Ag3Au5Al6 (Amm2)

This crystal was built from Au4Al3 (I4/mmm) by replacing 37.5% of the Au by Ag in an ordered pattern.

Method
The geometry is from PBEsol (VASP, 450 eV cutoff) under symmetry constraints. Values from the machine-learned potential SevenNet-0 and r2SCAN (VASP) follow a separate relaxation.

Computing times, on virtual CPUs of a shared Intel Xeon server
Method | k-points | One run
PBEsol (VASP) | 6×6×6 | 5 min on 1 CPU
r2SCAN (VASP) | 6×6×6 | 2.6 min on 6 CPUs
mBEEF (VASP) | 6×6×6 | 5.7 min on 2 CPUs
SevenNet-0 | n/a | under 1 s on 1 CPU
One run is the wall time to compute the 14-atom cell from scratch, at fixed geometry with those k-points, plus any analysis of its bands, orbitals and charges, which differs between methods.

The density of states is a broadened average over interpolated bands, and can be 20% or more from the value at the Fermi level itself.

Structure
The crystal is orthorhombic (Amm2). Its primitive cell in extended XYZ format, in Å:
14
Lattice="-3.4373 3.4373 0 -3.4368 -3.4368 0 1.7184 1.7184 9.5953" pbc="T T T"
Al 0 0 0.029
Al -3.437 0 0.091
Al 0 0 5.573
Al -3.437 0 5.604
Al -1.719 1.719 4.006
Al -1.718 -1.718 4.007
Ag 0 0 2.892
Ag 0 0 8.204
Ag -3.437 0 8.214
Au -3.437 0 3.009
Au -1.719 1.719 6.639
Au -1.718 -1.718 6.639
Au -1.719 1.719 1.334
Au -1.718 -1.718 1.331

Properties
Method | Formation energy (eV/atom) | Volume per atom (Å³) | Density of states within 0.4 eV of E_F (states/eV per atom)
PBEsol | −0.305 | 16.19 | 0.21
SevenNet-0 | −0.270 | 16.98 | n/a
r2SCAN | −0.260 | 16.44 | 0.20

It has no band gap in PBEsol.

Stability
At 0 K, SevenNet-0 finds it unstable, with imaginary vibration at the zone centre (down to 39i cm⁻¹). Its PBEsol energy of mixing from Au4Al3 and Ag4Al3 in the I4/mmm structure is −18 meV/atom.